TaNbSiC3 (P3m1)

This crystal was derived from TaMoSiC3 (P3m1; itself made from SiC by substitution) by replacing Mo by Cr, then replacing Cr by Nb.

Method
The geometry is from r2SCAN (our DFT code, 500 eV cutoff) under symmetry constraints. Values from the hybrid HSE06 (our DFT code) and PBEsol (our DFT code) follow a separate relaxation.

Computing times, on virtual CPUs of a shared AMD EPYC server
Method | k-points | One run
r2SCAN (our DFT code) | 14×14×5 | 62 s on 1 CPU
PBEsol (our DFT code) | 14×14×5 | 40 s on 1 CPU
r2SCAN (our DFT code, second run) | 14×14×5 | 42 s on 1 CPU
SCAN+rVV10 (VASP) | 14×14×5 | not given
HISS (our DFT code) | 11×11×4 | 1.7 min on 4 CPUs
HSE06 (our DFT code) | 11×11×4 | 46 s on 4 CPUs
RPA@PBEsol (VASP) | n/a | not given
One run is the wall time to compute the 6-atom cell from scratch, at fixed geometry with those k-points, plus any analysis of its bands, orbitals and charges, which differs between methods. The RPA's time for a cell covers about twenty starts of its program, on the primitive cell and several k-meshes, which count as one run.

The formation energy's elemental references include diamond-cubic C. HSE06 tends to make a metal's bands too wide and its moments too large, so a GGA is often nearer to measurement. The density of states is a broadened average over interpolated bands, and can be 20% or more from the value at the Fermi level itself.

Structure
data_TaNbSiC3
_symmetry_space_group_name_H-M 'P3m1'
_symmetry_Int_Tables_number 156
_cell_length_a 3.261
_cell_length_b 3.261
_cell_length_c 8.385
_cell_angle_alpha 90
_cell_angle_beta 90
_cell_angle_gamma 120
loop_
_atom_site_label
_atom_site_fract_x
_atom_site_fract_y
_atom_site_fract_z
C1 0 0 0.9785
C2 0.6667 0.3333 0.6858
C3 0.3333 0.6667 0.3288
Si1 0 0 0.7486
Nb1 0.6667 0.3333 0.4259
Ta1 0.3333 0.6667 0.0825

Stability
At 0 K, r2SCAN finds no imaginary vibration at the zone centre. The RPA's numerical error is about 5 meV per atom in a crystal with a clear gap and 15 in one without (40 in a magnetic metal), or at times three times that, so it doesn't resolve smaller differences. In RPA@PBEsol (VASP), at the r2SCAN geometry and so with some strain energy, this crystal's formation energy from the elements is 0.068 eV/atom.

Properties
Property | Method and value
Formation energy (eV/atom) | r2SCAN gives −0.046, HSE06 gives 0.026, PBEsol gives 0.085
Volume per atom (Å³) | r2SCAN gives 12.87, HSE06 gives 12.76, PBEsol gives 12.69
Bulk modulus (GPa) | HSE06 gives 216, PBEsol gives 209
Density of states at E_F (states/eV per atom) | r2SCAN gives 0.44, HSE06 gives 0.35, PBEsol gives 0.49
Shear modulus (GPa) | HSE06 gives 84, PBEsol gives 66

It has no band gap in r2SCAN, and the states at the Fermi level are mainly Nb d and Ta d. It has none in HISS or HSE06 either.